Relaxed structures: CsBiO2

In CsBiO2, one Bi atom in 8 was replaced by Sb or Pb. All runs used one cell of 32 atoms, in which the atoms and the lattice relaxed.

CsBiO2 (C2/c), relaxed in r2SCAN+rVV10:
{"group": "C2/c", "cell": {"a": 8.245, "b": 9.039, "c": 5.955, "beta": 122.37}, "sites": [["Bi", "4e", 0, 0.4083, 0.25], ["Cs", "4e", 0, 0.1392, 0.75], ["O", "8f", 0.1755, 0.4456, 0.706]]}

Sb substituting for Bi in CsBiO2 (C2/c), 1 in 8, relaxed in HSE06:
32
Lattice="0 9.7943 0 -7.4195 -4.8972 4.95 1.8636 0 9.8787" pbc="T T T"
Cs -0.781 1.395 1.235
Bi -0.842 5.732 1.246
O -5.044 0.497 3.53
O -0.875 5.408 3.533
Bi -2.441 4.086 3.723
Cs -2.486 -1.43 3.768
O 0.185 0.51 3.878
O -4.049 5.353 3.994
O -6.68 -0.465 6.006
O -2.527 4.414 6.02
Bi 0.152 0.834 6.166
Cs -4.055 1.389 6.181
Sb -4.055 5.624 6.181
Cs 0.091 6.292 6.177
O -5.583 4.414 6.341
O -1.429 -0.465 6.356
O 0.115 0.501 8.447
O -4.06 5.353 8.367
Cs -5.624 -1.43 8.594
Bi -1.477 -0.801 8.637
Bi -5.669 4.086 8.638
Cs -1.502 3.493 8.656
O -3.066 0.497 8.831
O 1.059 5.398 8.843
O -1.533 -0.498 10.931
O -5.666 4.441 10.904
Bi -3.123 0.8 11.12
Cs -3.123 6.295 11.12
O -4.712 -0.498 11.309
O -0.58 4.441 11.336
Bi -4.769 -0.801 13.603
Cs -4.744 3.493 13.585

Sb substituting for Bi in CsBiO2 (C2/c), 1 in 8, relaxed in PBEsol:
32
Lattice="0 9.3103 0 -7.34 -4.6551 4.9966 1.8136 0 9.9284" pbc="T T T"
Cs -0.779 1.324 1.245
Bi -0.838 5.495 1.255
O -4.948 0.501 3.556
O -0.829 5.159 3.551
Cs -2.454 -1.346 3.787
Bi -2.421 3.832 3.752
O 0.127 0.504 3.904
O -4.04 5.127 4.025
O -6.57 -0.464 6.05
O -2.479 4.17 6.058
Bi 0.137 0.84 6.199
Cs -4.021 1.304 6.225
Sb -4.021 5.397 6.225
Cs 0.077 5.979 6.209
O -1.471 -0.464 6.401
O -5.563 4.17 6.393
O -4.001 5.127 8.426
O 0.128 0.509 8.489
Cs -5.587 -1.346 8.664
Bi -1.483 -0.809 8.689
Cs -1.506 3.324 8.706
Bi -5.62 3.832 8.699
O -3.094 0.501 8.895
O 0.984 5.164 8.894
O -1.503 -0.502 10.99
O -5.593 4.175 10.976
Bi -3.114 0.811 11.19
Cs -3.114 5.98 11.19
O -4.725 -0.502 11.39
O -0.635 4.175 11.404
Bi -4.744 -0.809 13.691
Cs -4.722 3.324 13.673

Sb substituting for Bi in CsBiO2 (C2/c), 1 in 8, relaxed in r2SCAN:
32
Lattice="0 9.4738 0 -7.3498 -4.7369 4.9768 1.8823 0 9.9865" pbc="T T T"
Cs -0.773 1.343 1.245
Bi -0.833 5.581 1.257
O -4.979 0.503 3.534
O -0.835 5.24 3.555
Cs -2.445 -1.368 3.791
Bi -2.41 3.908 3.756
O 0.174 0.503 3.931
O -4.015 5.202 4.035
O -6.594 -0.465 6.03
O -2.478 4.252 6.064
Bi 0.172 0.845 6.228
Cs -4.005 1.327 6.231
Sb -4.005 5.476 6.231
Cs 0.112 6.08 6.24
O -1.417 -0.465 6.432
O -5.533 4.252 6.398
O -3.996 5.202 8.428
O 0.156 0.506 8.518
Cs -5.566 -1.368 8.672
Bi -1.441 -0.812 8.721
Cs -1.462 3.386 8.739
Bi -5.601 3.908 8.707
O -3.032 0.503 8.928
O 1.065 5.243 8.954
O -1.471 -0.498 11.024
O -5.581 4.264 10.982
Bi -3.064 0.818 11.225
Cs -3.064 6.085 11.225
O -4.658 -0.498 11.425
O -0.548 4.264 11.467
Bi -4.688 -0.812 13.728
Cs -4.667 3.386 13.71

Sb substituting for Bi in CsBiO2 (C2/c), 1 in 8, relaxed in r2SCAN+rVV10:
32
Lattice="0 9.1119 0 -7.2848 -4.5559 4.9681 1.8815 0 9.9923" pbc="T T T"
Cs -0.769 1.275 1.247
Bi -0.826 5.411 1.257
O -4.923 0.494 3.518
O -0.811 5.046 3.545
Cs -2.415 -1.293 3.784
Bi -2.385 3.714 3.755
O 0.166 0.49 3.942
O -3.981 5.021 4.038
O -6.524 -0.455 6.012
O -2.44 4.078 6.055
Bi 0.181 0.855 6.23
Cs -3.965 1.249 6.228
Sb -3.965 5.306 6.228
Cs 0.123 5.831 6.241
O -1.406 -0.455 6.443
O -5.49 4.078 6.401
O -3.949 5.021 8.417
O 0.173 0.504 8.511
Cs -5.515 -1.293 8.671
Bi -1.418 -0.823 8.72
Cs -1.436 3.274 8.739
Bi -5.545 3.714 8.701
O -3.007 0.494 8.938
O 1.064 5.059 8.968
O -1.435 -0.491 11.014
O -5.518 4.08 10.968
Bi -3.024 0.83 11.224
Cs -3.024 5.839 11.224
O -4.614 -0.491 11.433
O -0.531 4.08 11.479
Bi -4.63 -0.823 13.727
Cs -4.612 3.274 13.708

Pb substituting for Bi in CsBiO2 (C2/c), 1 in 8, spin-polarized, relaxed in HSE06:
32
Lattice="0 9.6831 0 -7.481 -4.8415 5.0448 1.8271 0 9.9909" pbc="T T T"
Bi -0.805 5.659 1.232
Cs -0.815 1.378 1.261
O -0.84 5.341 3.534
O -5.064 0.496 3.578
Cs -2.468 -1.38 3.774
Bi -2.431 4.06 3.756
O 0.112 0.5 3.971
O -4.027 5.378 3.972
O -2.409 4.273 5.998
O -6.705 -0.495 6.074
Cs 0.087 6.219 6.245
Bi 0.077 0.818 6.273
Cs -4.105 1.348 6.275
Pb -4.105 5.511 6.275
O -1.504 -0.495 6.476
O -5.801 4.273 6.553
O 0.027 0.517 8.571
O -4.182 5.378 8.579
Cs -5.741 -1.38 8.776
Bi -1.55 -0.796 8.77
Cs -1.527 3.458 8.766
Bi -5.778 4.06 8.794
O 1.071 5.359 8.926
O -3.145 0.496 8.973
O -1.602 -0.494 11.07
O -5.804 4.383 11.119
Bi -3.191 0.804 11.271
Cs -3.191 6.244 11.271
O -0.578 4.383 11.422
O -4.78 -0.494 11.471
Bi -4.832 -0.796 13.771
Cs -4.855 3.458 13.776

Pb substituting for Bi in CsBiO2 (C2/c), 1 in 8, spin-polarized, relaxed in PBEsol:
32
Lattice="0 9.2123 0 -7.3958 -4.6061 5.0905 1.7752 0 10.037" pbc="T T T"
Bi -0.801 5.433 1.238
Cs -0.81 1.304 1.269
O -0.802 5.122 3.547
O -4.969 0.507 3.605
Cs -2.449 -1.3 3.804
Bi -2.405 3.813 3.778
O 0.063 0.516 3.999
O -4.036 5.115 3.991
O -2.358 4.031 6.024
O -6.594 -0.495 6.118
Bi 0.062 0.827 6.307
Cs -4.068 1.283 6.318
Pb -4.068 5.303 6.318
Cs 0.071 5.91 6.277
O -1.542 -0.495 6.518
O -5.778 4.031 6.612
O 0.048 0.518 8.611
O -4.099 5.115 8.645
Cs -5.687 -1.3 8.832
Bi -1.554 -0.803 8.82
Cs -1.541 3.307 8.807
Bi -5.73 3.813 8.858
O -3.166 0.507 9.032
O 0.988 5.125 8.972
O -1.571 -0.497 11.127
O -5.723 4.132 11.182
Bi -3.18 0.816 11.337
Cs -3.18 5.924 11.337
O -4.789 -0.497 11.546
O -0.637 4.132 11.491
Bi -4.806 -0.803 13.853
Cs -4.819 3.307 13.866

Pb substituting for Bi in CsBiO2 (C2/c), 1 in 8, spin-polarized, relaxed in r2SCAN:
32
Lattice="0 9.3734 0 -7.4113 -4.6867 5.0693 1.8456 0 10.0921" pbc="T T T"
Bi -0.799 5.517 1.241
Cs -0.81 1.328 1.268
O -5.003 0.504 3.583
O -0.81 5.195 3.551
Cs -2.44 -1.325 3.804
Bi -2.398 3.887 3.786
O 0.111 0.509 4.024
O -4.011 5.199 3.996
O -2.36 4.118 6.03
O -6.622 -0.494 6.098
Bi 0.1 0.83 6.334
Cs -4.055 1.307 6.322
Pb -4.055 5.392 6.322
Cs 0.111 6.015 6.307
O -1.489 -0.494 6.546
O -5.75 4.118 6.614
O 0.074 0.515 8.639
O -4.099 5.199 8.648
Cs -5.67 -1.325 8.84
Bi -1.512 -0.808 8.848
Cs -1.499 3.365 8.839
Bi -5.712 3.887 8.859
O 1.073 5.202 9.028
O -3.107 0.504 9.062
O -1.54 -0.495 11.157
O -5.716 4.214 11.189
Bi -3.132 0.82 11.368
Cs -3.132 6.024 11.368
O -0.549 4.214 11.547
O -4.725 -0.495 11.579
Bi -4.753 -0.808 13.888
Cs -4.766 3.365 13.897

Pb substituting for Bi in CsBiO2 (C2/c), 1 in 8, spin-polarized, relaxed in r2SCAN+rVV10:
32
Lattice="0 9.0112 0 -7.3458 -4.5056 5.0557 1.8473 0 10.0914" pbc="T T T"
Bi -0.792 5.35 1.24
Cs -0.8 1.259 1.264
O -0.794 5.011 3.54
O -4.951 0.499 3.565
Cs -2.417 -1.253 3.799
Bi -2.374 3.69 3.777
O 0.112 0.505 4.031
O -3.986 5.006 3.999
O -2.328 3.938 6.016
O -6.556 -0.489 6.077
Bi 0.11 0.844 6.332
Cs -4.014 1.239 6.313
Pb -4.014 5.221 6.313
Cs 0.118 5.765 6.307
O -1.472 -0.489 6.549
O -5.7 3.938 6.611
O 0.096 0.508 8.627
O -4.042 5.006 8.628
Cs -5.611 -1.253 8.828
Bi -1.486 -0.82 8.843
Cs -1.478 3.259 8.835
Bi -5.654 3.69 8.849
O 1.07 5.014 9.036
O -3.076 0.499 9.062
O -1.503 -0.488 11.142
O -5.643 4.044 11.166
Bi -3.09 0.833 11.359
Cs -3.09 5.768 11.359
O -4.678 -0.488 11.577
O -0.538 4.044 11.552
Bi -4.694 -0.82 13.875
Cs -4.702 3.259 13.884
